Relaxed structures: TaSnS2Se2

In TaSnS2Se2, every Ta atom was replaced by Nb, W or Re. Each began in the structure of TaSnS2Se2, and the atoms and the lattice relaxed within its symmetry.

TaSnS2Se2 (P-3m1), relaxed in r2SCAN+rVV10 (VASP):
{"group": "P-3m1", "cell": {"a": 3.587, "c": 12.188}, "sites": [["S", "2d", "1/3", "2/3", 0.6226], ["Se", "2d", "1/3", "2/3", 0.1306], ["Sn", "1b", 0, 0, 0.5], ["Ta", "1a", 0, 0, 0]]}
